Computed properties of Co3Ni3In2 (Fmmm)

This crystal was modelled from Ni3In (Pm-3m) by replacing 50% of the Ni by Co in an ordered pattern.

Method
Structure relaxed by PBEsol in our DFT code. Also run on that structure: the hybrid HSE06 (our DFT code) and r2SCAN (VASP). Relaxed separately: the machine-learned potential SevenNet-0.

Computing times, on virtual CPUs of a shared AMD EPYC server
Method | k-points | One run
PBEsol (our DFT code) | 9×9×9 | 1.9 min on 1 CPU
r2SCAN (VASP) | 9×9×9 | not given
MS0 (VASP) | 9×9×9 | not given
HSE06 (our DFT code) | 7×7×7 | 2.7 min on 12 CPUs
SevenNet-0 | n/a | under 1 s on 1 CPU
PBEsol+DMFT (w2dynamics) | 8×8×8 | not given
One run is the wall time to compute the 8-atom cell from scratch, at fixed geometry with those k-points, plus any analysis of its bands, orbitals and charges, which differs between methods. DMFT's k-points and times are for primitive cells, which can have fewer atoms, and one run covers its bands and all the iterations of its loop.

HSE06 tends to make a metal's bands too wide and its moments too large, so a GGA is often nearer to measurement. The density of states is a broadened average over interpolated bands, and can be 20% or more from the value at the Fermi level itself. Bulk Co3Ni3In2 was computed with parallel spins. At its relaxed geometry under PBEsol, the lower of two antiparallel starts ends about 55 meV per magnetic atom higher, and no other order was tried.

Structure
The crystal is orthorhombic (Fmmm). Its primitive cell in extended XYZ format, in Å:
8
Lattice="3.6509 0 3.7805 0 3.6368 3.7805 -3.6509 0 3.7805" pbc="T T T"
Co 0 1.818 1.89
Co 0 1.818 5.671
Co 1.825 0 1.89
Ni -1.825 0 1.89
Ni -1.825 1.818 3.781
Ni 1.825 1.818 3.781
In 0 0 0
In 0 0 3.781

Properties
Property | Method and value
Formation energy (eV/atom) | PBEsol gives 0.101, SevenNet-0 gives 0.079
Spin moment per atom (μB) | PBEsol gives 0.61, HSE06 gives 0.80, r2SCAN gives 0.66
Volume per atom (Å³) | PBEsol gives 12.55, SevenNet-0 gives 13.15
Bulk modulus (GPa) | SevenNet-0 gives 159
Density of states within 0.4 eV of E_F (states/eV per atom) | PBEsol gives 1.27, HSE06 gives 0.35, r2SCAN gives 0.78

It has no band gap in PBEsol, and the states at the Fermi level are mainly Co d and Ni d. It has none in HSE06 either. Dynamical mean-field theory (PBEsol+DMFT in w2dynamics; U = 7.3 eV and J = 0.88 eV on Co d; U = 8.5 eV and J = 0.93 eV on Ni d) describes the paramagnet at 600 K. Such results depend on U and J. The paramagnet is a metal whose quasiparticles are damped, so its mass enhancement is rough. It has a mass enhancement of 3.3 and unscreened d moments of up to 1.2 μB.

Stability
At 0 K, SevenNet-0 finds no imaginary vibration in a supercell of 64 atoms. In PBEsol it is unstable against its elements.